Relaxed structures: HgZn4STe4

A uniaxial stress strained HgZn4STe4 along [1-100]. Positive strain is tensile. Indices refer to the conventional cell of the ordered crystal (R3m). The atoms and the rest of the lattice relaxed, so that the only stress is the imposed one.

HgZn4STe4 (R3m), relaxed in r2SCAN (our DFT code):
{"group": "R3m", "cell": {"a": 4.287, "c": 52.761}, "sites": [["Hg", "3a", 0, 0, 0.5005], ["S", "3a", 0, 0, 0.252], ["Te", "3a", 0, 0, 0.0474], ["Te", "3a", 0, 0, 0.4478], ["Te", "3a", 0, 0, 0.6469], ["Te", "3a", 0, 0, 0.8576], ["Zn", "3a", 0, 0, 0.0974], ["Zn", "3a", 0, 0, 0.2961], ["Zn", "3a", 0, 0, 0.6968], ["Zn", "3a", 0, 0, 0.9075]]}

HgZn4STe4 (R3m), relaxed in r2SCAN+D3(BJ) (our DFT code):
{"group": "R3m", "cell": {"a": 4.259, "c": 52.484}, "sites": [["Hg", "3a", 0, 0, 0.4996], ["S", "3a", 0, 0, 0.7481], ["Te", "3a", 0, 0, 0.1423], ["Te", "3a", 0, 0, 0.3531], ["Te", "3a", 0, 0, 0.5522], ["Te", "3a", 0, 0, 0.9526], ["Zn", "3a", 0, 0, 0.0924], ["Zn", "3a", 0, 0, 0.3032], ["Zn", "3a", 0, 0, 0.7039], ["Zn", "3a", 0, 0, 0.9026]]}

HgZn4STe4 (R3m), relaxed in r2SCAN50+SOC (our DFT code):
{"group": "R3m", "cell": {"a": 4.27, "c": 52.433}, "sites": [["Hg", "3a", 0, 0, 0.499], ["S", "3a", 0, 0, 0.7487], ["Te", "3a", 0, 0, 0.1433], ["Te", "3a", 0, 0, 0.3532], ["Te", "3a", 0, 0, 0.5514], ["Te", "3a", 0, 0, 0.9522], ["Zn", "3a", 0, 0, 0.0932], ["Zn", "3a", 0, 0, 0.303], ["Zn", "3a", 0, 0, 0.7042], ["Zn", "3a", 0, 0, 0.9019]]}

HgZn4STe4 (R3m), relaxed in PBEsol+D3(BJ) (SIESTA):
{"group": "R3m", "cell": {"a": 4.182, "c": 51.702}, "sites": [["Hg", "3a", 0, 0, 0.4991], ["S", "3a", 0, 0, 0.7491], ["Te", "3a", 0, 0, 0.1419], ["Te", "3a", 0, 0, 0.3534], ["Te", "3a", 0, 0, 0.5516], ["Te", "3a", 0, 0, 0.9525], ["Zn", "3a", 0, 0, 0.0915], ["Zn", "3a", 0, 0, 0.3035], ["Zn", "3a", 0, 0, 0.7049], ["Zn", "3a", 0, 0, 0.9026]]}

HgZn4STe4 (R3m), -0.5% uniaxial strain along [1-100], relaxed in r2SCAN (our DFT code):
{"group": "Cm", "cell": {"a": 7.388, "b": 4.296, "c": 17.768, "beta": 97.81}, "sites": [["Hg", "2a", 0.4989, 0, 0.5014], ["S", "2a", 0.2525, 0, 0.756], ["Te", "2a", 0.0477, 0, 0.1423], ["Te", "2a", 0.1474, 0.5, 0.9408], ["Te", "2a", 0.3571, 0.5, 0.573], ["Te", "2a", 0.4482, 0, 0.3435], ["Zn", "2a", 0.0971, 0, 0.2921], ["Zn", "2a", 0.1965, 0.5, 0.0903], ["Zn", "2a", 0.296, 0, 0.8882], ["Zn", "2a", 0.4087, 0.5, 0.7224]]}

HgZn4STe4 (R3m), -0.5% uniaxial strain along [1-100], relaxed in PBEsol (our DFT code):
{"group": "Cm", "cell": {"a": 7.329, "b": 4.263, "c": 17.629, "beta": 97.8}, "sites": [["Hg", "2a", 0.0009, 0.5, 0.4985], ["S", "2a", 0.2479, 0.5, 0.2446], ["Te", "2a", 0.0516, 0.5, 0.6563], ["Te", "2a", 0.1425, 0, 0.427], ["Te", "2a", 0.3527, 0, 0.0593], ["Te", "2a", 0.4522, 0.5, 0.8577], ["Zn", "2a", 0.0914, 0, 0.2769], ["Zn", "2a", 0.2043, 0.5, 0.112], ["Zn", "2a", 0.3036, 0, 0.9098], ["Zn", "2a", 0.4028, 0.5, 0.7078]]}

HgZn4STe4 (R3m), -0.5% uniaxial strain along [1-100], relaxed in r2SCAN+D3(BJ) (our DFT code):
{"group": "Cm", "cell": {"a": 7.339, "b": 4.267, "c": 17.674, "beta": 97.79}, "sites": [["Hg", "2a", 0.4985, 0, 0.5011], ["S", "2a", 0.2526, 0, 0.7558], ["Te", "2a", 0.0478, 0, 0.1423], ["Te", "2a", 0.1475, 0.5, 0.9408], ["Te", "2a", 0.3571, 0.5, 0.5734], ["Te", "2a", 0.4482, 0, 0.3434], ["Zn", "2a", 0.0971, 0, 0.292], ["Zn", "2a", 0.1965, 0.5, 0.0902], ["Zn", "2a", 0.296, 0, 0.8882], ["Zn", "2a", 0.4088, 0.5, 0.7228]]}

HgZn4STe4 (R3m), -0.5% uniaxial strain along [1-100], relaxed in HSE06 (our DFT code):
{"group": "Cm", "cell": {"a": 7.424, "b": 4.316, "c": 17.817, "beta": 97.83}, "sites": [["Hg", "2a", 0.0007, 0.5, 0.4977], ["S", "2a", 0.2479, 0.5, 0.2449], ["Te", "2a", 0.0515, 0.5, 0.6553], ["Te", "2a", 0.1432, 0, 0.4286], ["Te", "2a", 0.3526, 0, 0.0593], ["Te", "2a", 0.4522, 0.5, 0.8572], ["Zn", "2a", 0.0916, 0, 0.2787], ["Zn", "2a", 0.2041, 0.5, 0.1121], ["Zn", "2a", 0.3034, 0, 0.9093], ["Zn", "2a", 0.4026, 0.5, 0.7069]]}

HgZn4STe4 (R3m), -0.5% uniaxial strain along [1-100], relaxed in r2SCAN50+SOC (our DFT code):
{"group": "Cm", "cell": {"a": 7.359, "b": 4.278, "c": 17.659, "beta": 97.83}, "sites": [["Hg", "2a", 0.0004, 0.5, 0.4972], ["S", "2a", 0.2483, 0.5, 0.2459], ["Te", "2a", 0.0511, 0.5, 0.654], ["Te", "2a", 0.1436, 0, 0.4298], ["Te", "2a", 0.3526, 0, 0.0594], ["Te", "2a", 0.4519, 0.5, 0.8565], ["Zn", "2a", 0.0923, 0, 0.2796], ["Zn", "2a", 0.2042, 0.5, 0.1126], ["Zn", "2a", 0.3034, 0, 0.909], ["Zn", "2a", 0.4023, 0.5, 0.7059]]}

HgZn4STe4 (R3m), +0.5% uniaxial strain along [1-100], relaxed in r2SCAN (our DFT code):
{"group": "Cm", "cell": {"a": 7.462, "b": 4.278, "c": 17.752, "beta": 98.21}, "sites": [["Hg", "2a", 0.0022, 0.5, 0.5017], ["S", "2a", 0.2515, 0, 0.7558], ["Te", "2a", 0.0471, 0, 0.1422], ["Te", "2a", 0.1465, 0.5, 0.9407], ["Te", "2a", 0.3581, 0.5, 0.5727], ["Te", "2a", 0.4475, 0, 0.3434], ["Zn", "2a", 0.0977, 0, 0.2923], ["Zn", "2a", 0.1971, 0.5, 0.0904], ["Zn", "2a", 0.2963, 0, 0.8883], ["Zn", "2a", 0.406, 0.5, 0.7224]]}

HgZn4STe4 (R3m), +0.5% uniaxial strain along [1-100], relaxed in PBEsol (our DFT code):
{"group": "Cm", "cell": {"a": 7.403, "b": 4.243, "c": 17.617, "beta": 98.21}, "sites": [["Hg", "2a", 0.0021, 0.5, 0.5017], ["S", "2a", 0.2513, 0, 0.7552], ["Te", "2a", 0.0471, 0, 0.1422], ["Te", "2a", 0.1465, 0.5, 0.9405], ["Te", "2a", 0.3579, 0.5, 0.5728], ["Te", "2a", 0.4474, 0, 0.3436], ["Zn", "2a", 0.0977, 0, 0.2923], ["Zn", "2a", 0.1971, 0.5, 0.0904], ["Zn", "2a", 0.2963, 0, 0.8881], ["Zn", "2a", 0.4066, 0.5, 0.7232]]}

HgZn4STe4 (R3m), +0.5% uniaxial strain along [1-100], relaxed in r2SCAN+D3(BJ) (our DFT code):
{"group": "Cm", "cell": {"a": 7.413, "b": 4.25, "c": 17.658, "beta": 98.21}, "sites": [["Hg", "2a", 0.0022, 0.5, 0.5014], ["S", "2a", 0.2513, 0, 0.7556], ["Te", "2a", 0.0471, 0, 0.1422], ["Te", "2a", 0.1464, 0.5, 0.9407], ["Te", "2a", 0.3584, 0.5, 0.5731], ["Te", "2a", 0.4474, 0, 0.3433], ["Zn", "2a", 0.0976, 0, 0.2922], ["Zn", "2a", 0.1971, 0.5, 0.0904], ["Zn", "2a", 0.2962, 0, 0.8883], ["Zn", "2a", 0.4063, 0.5, 0.7228]]}

HgZn4STe4 (R3m), +0.5% uniaxial strain along [1-100], relaxed in HSE06 (our DFT code):
{"group": "Cm", "cell": {"a": 7.498, "b": 4.299, "c": 17.801, "beta": 98.22}, "sites": [["Hg", "2a", 0.0023, 0.5, 0.5026], ["S", "2a", 0.2512, 0, 0.755], ["Te", "2a", 0.0474, 0, 0.1427], ["Te", "2a", 0.1464, 0.5, 0.9406], ["Te", "2a", 0.3575, 0.5, 0.5712], ["Te", "2a", 0.4481, 0, 0.3446], ["Zn", "2a", 0.0982, 0, 0.2932], ["Zn", "2a", 0.1973, 0.5, 0.0908], ["Zn", "2a", 0.2961, 0, 0.888], ["Zn", "2a", 0.4056, 0.5, 0.7213]]}

HgZn4STe4 (R3m), +0.5% uniaxial strain along [1-100], relaxed in r2SCAN50+SOC (our DFT code):
{"group": "Cm", "cell": {"a": 7.432, "b": 4.261, "c": 17.642, "beta": 98.22}, "sites": [["Hg", "2a", 0.0023, 0.5, 0.5031], ["S", "2a", 0.251, 0, 0.754], ["Te", "2a", 0.0476, 0, 0.1433], ["Te", "2a", 0.1463, 0.5, 0.9404], ["Te", "2a", 0.3569, 0.5, 0.5699], ["Te", "2a", 0.4485, 0, 0.3459], ["Zn", "2a", 0.0986, 0, 0.2943], ["Zn", "2a", 0.1974, 0.5, 0.0911], ["Zn", "2a", 0.2958, 0, 0.8875], ["Zn", "2a", 0.4057, 0.5, 0.7204]]}

HgZn4STe4 (R3m), +1% uniaxial strain along [1-100], relaxed in r2SCAN (our DFT code):
{"group": "Cm", "cell": {"a": 7.5, "b": 4.27, "c": 17.744, "beta": 98.4}, "sites": [["Hg", "2a", 0.0039, 0.5, 0.5018], ["S", "2a", 0.251, 0, 0.7558], ["Te", "2a", 0.0469, 0, 0.1421], ["Te", "2a", 0.1462, 0.5, 0.9406], ["Te", "2a", 0.3587, 0.5, 0.5726], ["Te", "2a", 0.4472, 0, 0.3433], ["Zn", "2a", 0.098, 0, 0.2924], ["Zn", "2a", 0.1975, 0.5, 0.0905], ["Zn", "2a", 0.2965, 0, 0.8884], ["Zn", "2a", 0.4043, 0.5, 0.7224]]}

HgZn4STe4 (R3m), +1% uniaxial strain along [1-100], relaxed in PBEsol (our DFT code):
{"group": "Cm", "cell": {"a": 7.44, "b": 4.234, "c": 17.607, "beta": 98.41}, "sites": [["Hg", "2a", 0.4965, 0, 0.4981], ["S", "2a", 0.2491, 0.5, 0.2448], ["Te", "2a", 0.0529, 0.5, 0.6565], ["Te", "2a", 0.1418, 0, 0.4274], ["Te", "2a", 0.3539, 0, 0.0595], ["Te", "2a", 0.4532, 0.5, 0.8579], ["Zn", "2a", 0.0945, 0, 0.2768], ["Zn", "2a", 0.2035, 0.5, 0.1118], ["Zn", "2a", 0.3025, 0, 0.9095], ["Zn", "2a", 0.402, 0.5, 0.7076]]}

HgZn4STe4 (R3m), +1% uniaxial strain along [1-100], relaxed in r2SCAN+D3(BJ) (our DFT code):
{"group": "Cm", "cell": {"a": 7.45, "b": 4.242, "c": 17.65, "beta": 98.41}, "sites": [["Hg", "2a", 0.496, 0, 0.4984], ["S", "2a", 0.2492, 0.5, 0.2444], ["Te", "2a", 0.053, 0.5, 0.6567], ["Te", "2a", 0.141, 0, 0.427], ["Te", "2a", 0.354, 0, 0.0594], ["Te", "2a", 0.4532, 0.5, 0.8579], ["Zn", "2a", 0.0952, 0, 0.2772], ["Zn", "2a", 0.2037, 0.5, 0.1116], ["Zn", "2a", 0.3026, 0, 0.9095], ["Zn", "2a", 0.4022, 0.5, 0.7077]]}

HgZn4STe4 (R3m), +1% uniaxial strain along [1-100], relaxed in HSE06 (our DFT code):
{"group": "Cm", "cell": {"a": 7.536, "b": 4.29, "c": 17.792, "beta": 98.4}, "sites": [["Hg", "2a", 0.4963, 0, 0.4973], ["S", "2a", 0.2491, 0.5, 0.2451], ["Te", "2a", 0.0521, 0.5, 0.6555], ["Te", "2a", 0.1422, 0, 0.4289], ["Te", "2a", 0.3539, 0, 0.0595], ["Te", "2a", 0.4528, 0.5, 0.8574], ["Zn", "2a", 0.0962, 0, 0.2787], ["Zn", "2a", 0.2037, 0.5, 0.1119], ["Zn", "2a", 0.3023, 0, 0.9091], ["Zn", "2a", 0.4014, 0.5, 0.7067]]}

HgZn4STe4 (R3m), +1% uniaxial strain along [1-100], relaxed in r2SCAN50+SOC (our DFT code):
{"group": "Cm", "cell": {"a": 7.469, "b": 4.253, "c": 17.633, "beta": 98.4}, "sites": [["Hg", "2a", 0.4964, 0, 0.4968], ["S", "2a", 0.2493, 0.5, 0.2461], ["Te", "2a", 0.0518, 0.5, 0.6542], ["Te", "2a", 0.1428, 0, 0.4302], ["Te", "2a", 0.3541, 0, 0.0597], ["Te", "2a", 0.4526, 0.5, 0.8567], ["Zn", "2a", 0.0957, 0, 0.2796], ["Zn", "2a", 0.204, 0.5, 0.1124], ["Zn", "2a", 0.3022, 0, 0.9088], ["Zn", "2a", 0.4011, 0.5, 0.7056]]}

HgZn4STe4 (R3m), +1% uniaxial strain along [1-100], relaxed in PBEsol+D3(BJ) (SIESTA):
{"group": "Cm", "cell": {"a": 7.316, "b": 4.159, "c": 17.392, "beta": 98.44}, "sites": [["Hg", "2a", 0.0046, 0.5, 0.503], ["S", "2a", 0.2495, 0, 0.7526], ["Te", "2a", 0.0468, 0, 0.1423], ["Te", "2a", 0.1445, 0.5, 0.9396], ["Te", "2a", 0.3593, 0.5, 0.5743], ["Te", "2a", 0.4477, 0, 0.3451], ["Zn", "2a", 0.0983, 0, 0.2924], ["Zn", "2a", 0.1975, 0.5, 0.0897], ["Zn", "2a", 0.2944, 0, 0.8853], ["Zn", "2a", 0.4074, 0.5, 0.7257]]}

HgZn4STe4 (R3m), +1% uniaxial strain along [1-100], other dimensions held, relaxed in r2SCAN (our DFT code):
{"group": "Cm", "cell": {"a": 7.499, "b": 4.287, "c": 17.765, "beta": 98.09}, "sites": [["Hg", "2a", 0.0031, 0.5, 0.5019], ["S", "2a", 0.2517, 0, 0.7559], ["Te", "2a", 0.0468, 0, 0.1421], ["Te", "2a", 0.1463, 0.5, 0.9406], ["Te", "2a", 0.358, 0.5, 0.5725], ["Te", "2a", 0.4469, 0, 0.3434], ["Zn", "2a", 0.0977, 0, 0.2924], ["Zn", "2a", 0.1974, 0.5, 0.0905], ["Zn", "2a", 0.2966, 0, 0.8884], ["Zn", "2a", 0.4054, 0.5, 0.7223]]}

HgZn4STe4 (R3m), +1% uniaxial strain along [1-100], other dimensions held, relaxed in PBEsol (our DFT code):
{"group": "Cm", "cell": {"a": 7.44, "b": 4.253, "c": 17.626, "beta": 98.09}, "sites": [["Hg", "2a", 0.0027, 0.5, 0.502], ["S", "2a", 0.2515, 0, 0.7553], ["Te", "2a", 0.0468, 0, 0.1421], ["Te", "2a", 0.1462, 0.5, 0.9405], ["Te", "2a", 0.3575, 0.5, 0.5725], ["Te", "2a", 0.447, 0, 0.3436], ["Zn", "2a", 0.0978, 0, 0.2925], ["Zn", "2a", 0.1974, 0.5, 0.0905], ["Zn", "2a", 0.2965, 0, 0.8882], ["Zn", "2a", 0.4064, 0.5, 0.723]]}

HgZn4STe4 (R3m), +1% uniaxial strain along [1-100], other dimensions held, relaxed in r2SCAN+D3(BJ) (our DFT code):
{"group": "Cm", "cell": {"a": 7.45, "b": 4.259, "c": 17.67, "beta": 98.08}, "sites": [["Hg", "2a", 0.0032, 0.5, 0.5016], ["S", "2a", 0.2515, 0, 0.7556], ["Te", "2a", 0.0467, 0, 0.1421], ["Te", "2a", 0.1461, 0.5, 0.9406], ["Te", "2a", 0.3583, 0.5, 0.5729], ["Te", "2a", 0.4468, 0, 0.3433], ["Zn", "2a", 0.0976, 0, 0.2923], ["Zn", "2a", 0.1973, 0.5, 0.0905], ["Zn", "2a", 0.2965, 0, 0.8884], ["Zn", "2a", 0.406, 0.5, 0.7227]]}

HgZn4STe4 (R3m), +1% uniaxial strain along [1-100], other dimensions held, relaxed in HSE06 (our DFT code):
{"group": "Cm", "cell": {"a": 7.536, "b": 4.308, "c": 17.814, "beta": 98.11}, "sites": [["Hg", "2a", 0.0032, 0.5, 0.5028], ["S", "2a", 0.2514, 0, 0.755], ["Te", "2a", 0.0471, 0, 0.1427], ["Te", "2a", 0.1462, 0.5, 0.9405], ["Te", "2a", 0.3574, 0.5, 0.571], ["Te", "2a", 0.4477, 0, 0.3446], ["Zn", "2a", 0.0983, 0, 0.2934], ["Zn", "2a", 0.1976, 0.5, 0.0909], ["Zn", "2a", 0.2963, 0, 0.8881], ["Zn", "2a", 0.4048, 0.5, 0.7212]]}

HgZn4STe4 (R3m), +1% uniaxial strain along [1-100], other dimensions held, relaxed in r2SCAN50+SOC (our DFT code):
{"group": "Cm", "cell": {"a": 7.469, "b": 4.27, "c": 17.654, "beta": 98.11}, "sites": [["Hg", "2a", 0.4968, 0, 0.4967], ["S", "2a", 0.2489, 0.5, 0.246], ["Te", "2a", 0.0519, 0.5, 0.6541], ["Te", "2a", 0.1431, 0, 0.4303], ["Te", "2a", 0.3541, 0, 0.0597], ["Te", "2a", 0.4527, 0.5, 0.8567], ["Zn", "2a", 0.095, 0, 0.2797], ["Zn", "2a", 0.204, 0.5, 0.1124], ["Zn", "2a", 0.3022, 0, 0.9088], ["Zn", "2a", 0.4013, 0.5, 0.7055]]}
